Monoclinic Ba2Mg6PbSi2 from first principles

This crystal was modelled from Ba2Mg6Ge3 (P-62m) by replacing 66.7% of the Ge by Si in an ordered pattern, then rearranging the Si and Ge atoms into a pattern of space group Cm, then replacing Ge by Pb.

How was it computed?
r2SCAN: meta-GGA DFT (VASP), gave the structure
HSE06: hybrid DFT (VASP), at the r2SCAN geometry
PBEsol: plane-wave DFT (VASP), relaxed for itself

Computing times, on virtual CPUs of a shared Intel Xeon server
Method | k-points | One run
r2SCAN (VASP) | 4×4×4 | 6.4 min on 16 CPUs
PBEsol (VASP) | 4×4×4 | 2.8 min on 8 CPUs
v2-sregTM (VASP) | 4×4×4 | 6.2 min on 8 CPUs
HSE06 (VASP) | 4×4×4 | 37 min on 16 CPUs
One run is the wall time to compute the 22-atom cell from scratch, at fixed geometry with those k-points, plus any analysis of its bands, orbitals and charges, which differs between methods. HSE06 (VASP) takes its exact exchange from every second k-point along each axis.

HSE06 tends to make a metal's bands too wide and its moments too large, so a GGA is often nearer to measurement. The density of states is a broadened average over interpolated bands, and can be 20% or more from the value at the Fermi level itself.

Where are the atoms?
The crystal is monoclinic (Cm). Its primitive cell in extended XYZ format, in Å:
22
Lattice="4.3056 7.4447 0 0 0 9.4042 8.5992 0.0071 4.7021" pbc="T T T"
Mg 1.768 0.01 9.424
Mg 1.768 0.01 4.682
Mg 3.464 5.971 0.102
Mg 3.464 5.971 4.601
Mg 7.751 1.477 4.619
Mg 7.751 1.477 9.487
Mg 5.988 0.081 11.755
Mg 10.281 7.364 7.053
Mg 1.364 2.198 2.351
Mg 1.206 2.045 7.053
Mg 5.571 5.437 7.053
Mg 5.602 5.237 2.351
Si 7.438 7.446 2.351
Si 3.146 0.008 7.053
Si 2.752 4.724 2.351
Si 7.016 2.711 11.755
Pb 11.291 4.677 11.755
Pb 6.989 2.772 7.053
Ba 8.592 4.978 4.689
Ba 8.592 4.978 9.418
Ba 4.296 2.473 9.462
Ba 4.296 2.473 4.645

What does the calculation predict?
Method | Formation energy (eV/atom) | Volume per atom (Å³) | Density of states within 0.4 eV of E_F (states/eV per atom)
r2SCAN | −0.300 | 27.35 | 0.35
HSE06 | n/a | n/a | 0.30
PBEsol | −0.262 | 26.64 | 0.40

It has no band gap in r2SCAN. It has none in HSE06 either.

What is known of its stability?
At 0 K, the machine-learned potential SevenNet-l3i5 finds no imaginary vibration in a supercell of 44 atoms.